Computed properties of Zn2ScNO2 (Cmc21)

Zn2ScNO2 was built from Zn2GaNO2 (Cmc21) by replacing Ga by Sc.

We optimised the atoms and lattice with plane-wave HSE06 in our DFT code, keeping the symmetry. For comparison we relaxed it with r2SCAN (our DFT code), the machine-learned potential MACE-MPA-0 and r2SCAN+rVV10 (our DFT code).

Computing times, on virtual CPUs of a shared Intel Xeon server
Method | k-points | One run
HSE06 (our DFT code) | 3×3×3 | 2.2 min on 1 CPU
r2SCAN (our DFT code) | 5×5×5 | 2.4 min on 1 CPU
r2SCAN+rVV10 (our DFT code) | 5×5×5 | 1.9 min on 4 CPUs
PBE0 (our DFT code) | 3×3×3 | 3.1 min on 1 CPU
MACE-MPA-0 | n/a | 1.1 s on 1 CPU
One run is the wall time to compute the 12-atom cell from scratch, at fixed geometry with those k-points, plus any analysis of its bands, orbitals and charges, which differs between methods. Semilocal runs correct the energies, forces and stresses of HSE06 (our DFT code) and PBE0 (our DFT code) for a coarse k-mesh, and a single run's time leaves them out.

The HSE06 k-mesh is coarse, which can put its gap about 0.05 eV off.

{"space_group": "Cmc21 (No. 36)", "abc_angstrom": [10.246, 5.753, 5.104], "angles": [90, 90, 90], "sites": [["N", "4a", 0, 0.6683, 0.1046], ["O", "8b", 0.1714, 0.163, 0.1075], ["Zn", "8b", 0.3362, 0.3242, 0.0075], ["Sc", "4a", 0, 0.3214, 0.0133]]}

Sc has 2 N at 2.05 to 2.09 and 2 O at 2.04 Å; Zn has 1 N at 1.97 and 3 O at 1.99 to 2.04 Å.

Band gap (eV): HSE06 gives 3.43, r2SCAN gives 2.56, r2SCAN+rVV10 gives 2.49
Formation energy (eV/atom): HSE06 gives −1.705, r2SCAN gives −1.802, MACE-MPA-0 gives −1.673, r2SCAN+rVV10 gives −1.841
Volume per atom (Å³): HSE06 gives 12.53, r2SCAN gives 12.40, MACE-MPA-0 gives 12.77, r2SCAN+rVV10 gives 12.24
Bulk modulus (GPa): MACE-MPA-0 gives 111
Harmonic-mean electron mass (m_e): r2SCAN gives 0.519
Shear modulus (GPa): MACE-MPA-0 gives 32

In HSE06 the gap is indirect. Local-orbital vdW-DF-cx in the program SIESTA has no result, as it relaxes the crystal to another structure.

At 0 K, HSE06 finds no imaginary vibration at the zone centre.